Relaxed structures: TaRu2Pt

One point defect at a time was put into TaRu2Pt: Ta-on-Ru antisite; Ta vacancy; Pt vacancy. The perfect cell has 32 atoms. Its lattice was held, and the atoms relaxed.

A neutral Ta-on-Ru antisite in TaRu2Pt (P4/mmm), 32-atom cell, relaxed in r2SCAN:
{"group": "Immm", "cell": {"a": 7.828, "b": 7.828, "c": 15.407}, "sites": [["Pt", "8l", 0, 0.2474, 0.3749], ["Pt", "8l", 0, 0.2478, 0.1258], ["Ru", "2b", 0, 0.5, 0.5], ["Ru", "2c", 0, 0, 0.5], ["Ru", "2d", 0, 0.5, 0], ["Ru", "4i", 0, 0, 0.2496], ["Ru", "4j", 0, 0.5, 0.2511], ["Ru", "8k", 0.25, 0.25, 0.25], ["Ru", "8n", 0.2483, 0.2544, 0.5], ["Ta", "2a", 0, 0, 0], ["Ta", "8m", 0.2386, 0.5, 0.3685], ["Ta", "8m", 0.2489, 0.5, 0.124]]}

A neutral Ta-on-Ru antisite in TaRu2Pt (P4/mmm), 32-atom cell, relaxed in PBEsol:
{"group": "Immm", "cell": {"a": 7.794, "b": 7.794, "c": 15.326}, "sites": [["Pt", "8l", 0, 0.2475, 0.375], ["Pt", "8l", 0, 0.2485, 0.1259], ["Ru", "2b", 0, 0.5, 0.5], ["Ru", "2c", 0, 0, 0.5], ["Ru", "2d", 0, 0.5, 0], ["Ru", "4i", 0, 0, 0.2494], ["Ru", "4j", 0, 0.5, 0.2513], ["Ru", "8k", 0.25, 0.25, 0.25], ["Ru", "8n", 0.2483, 0.253, 0.5], ["Ta", "2a", 0, 0, 0], ["Ta", "8m", 0.2397, 0.5, 0.3694], ["Ta", "8m", 0.249, 0.5, 0.1242]]}

A neutral Ta vacancy in TaRu2Pt (P4/mmm), 32-atom cell, relaxed in r2SCAN:
{"group": "I4/mmm", "cell": {"a": 7.828, "c": 15.407}, "sites": [["Pt", "8f", 0.25, 0.25, 0.25], ["Pt", "8h", 0.2472, 0.2472, 0], ["Ru", "16n", 0, 0.248, 0.1244], ["Ru", "16n", 0, 0.2492, 0.3749], ["Ta", "2b", 0, 0, 0.5], ["Ta", "4c", 0, 0.5, 0], ["Ta", "4d", 0, 0.5, 0.25], ["Ta", "4e", 0, 0, 0.2496]]}

A neutral Ta vacancy in TaRu2Pt (P4/mmm), 32-atom cell, relaxed in PBEsol:
{"group": "I4/mmm", "cell": {"a": 7.794, "c": 15.326}, "sites": [["Pt", "8f", 0.25, 0.25, 0.25], ["Pt", "8h", 0.2473, 0.2473, 0], ["Ru", "16n", 0, 0.2474, 0.1241], ["Ru", "16n", 0, 0.2493, 0.3749], ["Ta", "2b", 0, 0, 0.5], ["Ta", "4c", 0, 0.5, 0], ["Ta", "4d", 0, 0.5, 0.25], ["Ta", "4e", 0, 0, 0.2495]]}

A neutral Pt vacancy in TaRu2Pt (P4/mmm), 32-atom cell, relaxed in r2SCAN:
{"group": "I4/mmm", "cell": {"a": 7.828, "c": 15.407}, "sites": [["Pt", "2a", 0, 0, 0], ["Pt", "4c", 0, 0.5, 0], ["Pt", "4d", 0, 0.5, 0.25], ["Pt", "4e", 0, 0, 0.2507], ["Ru", "16n", 0, 0.246, 0.376], ["Ru", "16n", 0, 0.2496, 0.1246], ["Ta", "8f", 0.25, 0.25, 0.25], ["Ta", "8h", 0.2454, 0.2454, 0.5]]}

A neutral Pt vacancy in TaRu2Pt (P4/mmm), 32-atom cell, relaxed in PBEsol:
{"group": "I4/mmm", "cell": {"a": 7.794, "c": 15.326}, "sites": [["Pt", "2b", 0, 0, 0.5], ["Pt", "4c", 0, 0.5, 0], ["Pt", "4d", 0, 0.5, 0.25], ["Pt", "4e", 0, 0, 0.2493], ["Ru", "16n", 0, 0.2463, 0.1242], ["Ru", "16n", 0, 0.2496, 0.3755], ["Ta", "8f", 0.25, 0.25, 0.25], ["Ta", "8h", 0.2448, 0.2448, 0]]}
